Relaxed structures: Co3Ga2Ge

One point defect at a time was put into Co3Ga2Ge: Co vacancy (next to 6 Co, 4 Ga and 4 Ge); Ge vacancy. The perfect cell has 24 atoms. Its lattice was held, and the atoms relaxed.

Co3Ga2Ge (Cmmm), spin-polarized, relaxed in PBEsol:
{"group": "Cmmm", "cell": {"a": 4.03, "b": 12.113, "c": 2.849}, "sites": [["Co", "2a", 0, 0, 0], ["Co", "4i", 0, 0.3398, 0], ["Ga", "4j", 0, 0.1705, 0.5], ["Ge", "2c", 0, 0.5, 0.5]]}

A neutral Co vacancy (next to 6 Co, 4 Ga and 4 Ge) in Co3Ga2Ge (Cmmm), 24-atom cell, spin-polarized, relaxed in PBEsol:
{"group": "C2/m", "cell": {"a": 6.979, "b": 12.113, "c": 6.979, "beta": 109.46}, "sites": [["Co", "2d", 0, 0.5, 0.5], ["Co", "4g", 0, 0.3381, 0], ["Co", "4h", 0, 0.1593, 0.5], ["Co", "4i", 0.2446, 0.5, 0.2569], ["Co", "8j", 0.245, 0.3385, 0.7456], ["Ga", "8j", 0.1219, 0.1655, 0.879], ["Ga", "8j", 0.1254, 0.3293, 0.3739], ["Ge", "4i", 0.1201, 0, 0.3638], ["Ge", "4i", 0.1345, 0.5, 0.8811]]}

A neutral Co vacancy (next to 6 Co, 4 Ga and 4 Ge) in Co3Ga2Ge (Cmmm), 24-atom cell, spin-polarized, relaxed in r2SCAN (doubtful):
{"group": "C2/m", "cell": {"a": 7.005, "b": 12.151, "c": 7.005, "beta": 109.51}, "sites": [["Co", "2d", 0, 0.5, 0.5], ["Co", "4g", 0, 0.338, 0], ["Co", "4h", 0, 0.1585, 0.5], ["Co", "4i", 0.2438, 0.5, 0.255], ["Co", "8j", 0.2476, 0.3395, 0.7479], ["Ga", "8j", 0.123, 0.1668, 0.8776], ["Ga", "8j", 0.1247, 0.329, 0.3747], ["Ge", "4i", 0.1212, 0, 0.3661], ["Ge", "4i", 0.1326, 0.5, 0.88]]}

A neutral Ge vacancy in Co3Ga2Ge (Cmmm), 24-atom cell, spin-polarized, relaxed in PBEsol:
{"group": "C2/m", "cell": {"a": 6.979, "b": 12.113, "c": 6.979, "beta": 109.46}, "sites": [["Co", "4i", 0.1098, 0.5, 0.8692], ["Co", "4i", 0.1308, 0, 0.3902], ["Co", "8j", 0.1255, 0.3386, 0.3764], ["Co", "8j", 0.129, 0.1677, 0.8697], ["Ga", "4g", 0, 0.3299, 0], ["Ga", "4h", 0, 0.1732, 0.5], ["Ga", "8j", 0.2393, 0.1619, 0.2397], ["Ge", "2d", 0, 0.5, 0.5], ["Ge", "4i", 0.236, 0, 0.7629]]}
